Computed properties of Ir2Pd2AlAs (P4mm)

The starting structure is that of PdNiGe (P4/nmm), with Ni replaced by Ir and Ge replaced by equal parts of Al and As in one ordered arrangement.

We optimised the atoms and lattice with plane-wave PBEsol in Quantum ESPRESSO, keeping the symmetry. For comparison we relaxed it with the machine-learned potential PET-MAD-S 1.6, LAK (VASP) and PBE (VASP).

Computing times, on virtual CPUs of a shared server
Method | k-points | One run
PBEsol (Quantum ESPRESSO) | 9×9×6 | 2.6 min on 2 CPUs
PBE (VASP) | 9×9×6 | not given
LAK (VASP) | 9×9×6 | not given
PET-MAD-S 1.6 | n/a | under 1 s on 1 CPU
One run is the wall time to compute the 6-atom cell from scratch, at fixed geometry with those k-points, plus any analysis of its bands, orbitals and charges, which differs between methods.

A machine-learned potential finds that this structure, once disturbed, distorts and gains at least 12 meV per atom. The density of states is a broadened average over interpolated bands, and can be 20% or more from the value at the Fermi level itself.

Formation energy (eV/atom): PBEsol gives −0.305, PET-MAD-S 1.6 gives −0.386, LAK gives −0.413, PBE gives −0.335
Volume per atom (Å³): PBEsol gives 15.35, PET-MAD-S 1.6 gives 15.61, LAK gives 16.47, PBE gives 15.96
Density of states at E_F (states/eV per atom): PBEsol gives 0.55, LAK gives 0.47, PBE gives 0.56

It has no band gap in PBEsol, and the states at the Fermi level are mainly Ir d and Pd d.

At 0 K, PET-MAD-S 1.6 finds almost no stiffness against one strain.

The crystal is tetragonal (P4mm). Its primitive cell in fractional coordinates:
a, b, c = 3.853, 3.853, 6.204 Å; α, β, γ = 90°, 90°, 90°
Al 0.5 0.5 0.254
As 0 0 0.7499
Pd 0.5 0.5 0.6389
Pd 0 0 0.3605
Ir 0.5 0 0.9983
Ir 0 0.5 0.9983